Orthorhombic RuPt2NiAl4 from first principles

The starting structure is that of PtAl (Pm-3m), with 1/4 of the Pt replaced by Ru and 1/4 of the Pt replaced by Ni in one ordered arrangement.

Our DFT code relaxed the cell in PBEsol, with our DFT code's soft PAW datasets, plane waves to 420 eV, Gaussian smearing of 0.1 eV. A copy was also relaxed with the machine-learned potential PET-OMat-S, r2SCAN (our DFT code) and PBE (VASP).

Computing times, on virtual CPUs of a shared Intel Xeon (Granite Rapids) server
Method | k-points | One run
PBEsol (our DFT code) | 11×6×6 | 61 s on 1 CPU
PBE (VASP) | 11×6×6 | not given
r2SCAN (our DFT code) | 11×6×6 | 3.1 min on 1 CPU
PET-OMat-S | n/a | under 1 s on 1 CPU
One run is the wall time to compute the 8-atom cell from scratch, at fixed geometry with those k-points, plus any analysis of its bands, orbitals and charges, which differs between methods.

The density of states is a broadened average over interpolated bands, and can be 20% or more from the value at the Fermi level itself. The properties listed below are for a state with no moment on Ni.

The crystal is orthorhombic (Pmmm). Its primitive cell in extended XYZ format, in Å:
8
Lattice="3.1107 0 0 0 5.9052 0 0 0 5.8042" pbc="T T T"
Al 0 4.517 4.382
Al 0 4.517 1.423
Al 0 1.388 4.382
Al 0 1.388 1.423
Ni 1.555 0 0
Ru 1.555 0 2.902
Pt 1.555 2.953 0
Pt 1.555 2.953 2.902

Formation energy (eV/atom): PBEsol gives −0.844, PET-OMat-S gives −0.844, PBE gives −0.836
Volume per atom (Å³): PBEsol gives 13.33, PET-OMat-S gives 13.70, r2SCAN gives 13.39, PBE gives 13.73
Bulk modulus (GPa): PBEsol gives 201, PET-OMat-S gives 182, r2SCAN gives 203
Density of states within 0.4 eV of E_F (states/eV per atom): PBEsol gives 0.36, r2SCAN gives 0.33, PBE gives 0.37
Shear modulus (GPa): PBEsol gives 65, PET-OMat-S gives 63, r2SCAN gives 71
Debye temperature from elasticity (K): PBEsol gives 355, PET-OMat-S gives 351, r2SCAN gives 371

It has no band gap in PBEsol.

At 0 K, PBEsol finds no imaginary vibration at the zone centre.